Computed properties of YInSiMoS8 (I-4m2)

YInSiMoS8 was built from Y2GeMoS8 (I-4m2; itself made from YPO4 by substitution) by replacing 50% of the Y by In in an ordered pattern, then replacing Ge by Si.

How was it computed?
Quantum ESPRESSO relaxed the cell in PBEsol, with GBRV 1.5 ultrasoft PBEsol pseudopotentials, cutoffs of 60 Ry for the orbitals and 480 Ry for the density, and Gaussian smearing of 0.1 eV. A copy was also relaxed with the machine-learned potential PET-MAD-S 1.6.

Computing times, on virtual CPUs of a shared server
Method | k-points | One run
PBEsol (Quantum ESPRESSO) | 5×5×5 | 2.3 min on 8 CPUs
PET-MAD-S 1.6 | n/a | under 1 s on 1 CPU
One run is the wall time to compute the 12-atom cell from scratch, at fixed geometry with those k-points, plus any analysis of its bands, orbitals and charges, which differs between methods.

A machine-learned potential finds that this structure, once disturbed, distorts and gains at least 65 meV per atom. The density of states is a broadened average over interpolated bands, and can be 20% or more from the value at the Fermi level itself. The orbitals' densities at the program's own Fermi level add up to more than the PBEsol density of states. Two such values in three are over 10% too low, and some by half. The formation energy's elemental references include the S8 molecule.

What does the calculation predict?
Property | PBEsol | PET-MAD-S 1.6
Formation energy (eV/atom) | −0.667 | −0.842
Volume per atom (Å³) | 23.57 | 24.35
Density of states within 0.4 eV of E_F (states/eV per atom) | 0.29 | n/a

It has no band gap in PBEsol, and the states at the Fermi level are mainly S p.

What is known of its stability?
At 0 K, PET-MAD-S 1.6 finds it unstable against strain.

Where are the atoms?
The crystal is tetragonal (I-4m2). Its primitive cell in POSCAR format:
YInSiMoS8
1.0
4.3352 -4.3352 3.7622
-4.3352 4.3352 3.7622
-4.3352 -4.3352 -3.7622
S Si In Y Mo
8 1 1 1 1
Direct
0.124 0.3175 0.8065
0.056 0.7367 0.6808
0.056 0.3752 0.3192
0.511 0.3175 0.1935
0.6825 0.489 0.8065
0.6248 0.944 0.6808
0.2633 0.944 0.3192
0.6825 0.876 0.1935
0.25 0.75 0.5
0 0 0
0.75 0.25 0.5
0.5 0.5 0